Cu6SbAsS8 (Imm2)

This crystal was derived from Cu3SbS4 (P-43m) by rearranging the Cu and Sb atoms into a pattern of space group Ima2, then replacing 50% of the Sb by As in an ordered pattern.

r2SCAN: meta-GGA DFT (VASP), gave the structure
PBEsol: plane-wave DFT (VASP), relaxed for itself
MACE-MPA-0: machine-learned potential, relaxed for itself

Computing times, on virtual CPUs of a shared Intel Xeon server
Method | k-points | One run
r2SCAN (VASP) | 6×6×6 | not given
PBEsol (VASP) | 6×6×6 | not given
revTPSS (VASP) | 6×6×6 | not given
HSE06 (VASP) | 6×6×6 | not given
MACE-MPA-0 | n/a | under 1 s on 1 CPU
PBEsol+DMFT (w2dynamics) | 6×6×6 | 9.1 min on 16 CPUs
One run is the wall time to compute the 16-atom cell from scratch, at fixed geometry with those k-points, plus any analysis of its bands, orbitals and charges, which differs between methods. HSE06 (VASP) takes its exact exchange from every second k-point along each axis. DMFT's k-points and times are for primitive cells, which can have fewer atoms, and one run covers its bands and all the iterations of its loop.

The formation energy's elemental references include the S8 molecule. Optical values are for the mean permittivity over polarisations, from direct transitions, broadened by 0.1 eV or more, and lack excitons, local fields and phonons. They have a k-mesh of their own (8×8×8), which can leave them a few per cent off. Free electrons have Gaussian fillings of 0.2 eV here, and an assumed damping of 0.1 eV. In tests on known metals, the reflectance of orange or red light was typically 5 points off, but up to 30 in coloured ones such as copper and gold.

The crystal is orthorhombic (Imm2). Its primitive cell in POSCAR format:
Cu6SbAsS8
1.0
-4.7698 5.5208 0.273
-4.7698 -5.5208 -0.273
-4.7698 0.273 5.5208
S Cu As Sb
8 6 1 1
Direct
0.4235 0.6827 0.7592
0.9419 0.6827 0.2408
0.3408 0.0991 0.2583
0.8573 0.0991 0.7417
0.3817 0.1887 0.693
0.8797 0.175 0.2046
0.8797 0.5843 0.7954
0.3817 0.5746 0.307
0.4974 0.4629 0.0313
0.9942 0.4629 0.5346
0.4974 0.0288 0.4654
0.9942 0.0288 0.9687
0.5497 0.5497 0.5
0.0336 0.5336 0
0.9385 0.9385 0.5
0.4087 0.9087 0

Property | r2SCAN | PBEsol | MACE-MPA-0
Formation energy (eV/atom) | −0.236 | −0.201 | −0.158
Volume per atom (Å³) | 18.13 | 17.67 | 18.66
Reflectance at 589 nm (%) | 21.2 | 27.4 | n/a
Refractive index at 589 nm | 2.27 | 2.71 | n/a

It has no band gap in r2SCAN, and the states at the Fermi level are mainly Cu d and S p. It has none in HSE06 either. Dynamical mean-field theory (PBEsol+DMFT in w2dynamics; U = 9.4 eV and J = 0.98 eV on Cu d; a static U of 2 eV on As p and 3 eV on S p and 2 eV on Sb p) describes the paramagnet at 600 K. Such results depend on U and J, and some true Mott insulators stay metals. The paramagnet is a Fermi liquid. It has a mass enhancement of 1.0 and no large unscreened d moment.

At 0 K, MACE-MPA-0 finds no imaginary vibration at the zone centre. Its r2SCAN energy of mixing from Cu3SbS4 and Cu3AsS4 in the Amm2 structure is −4 meV/atom.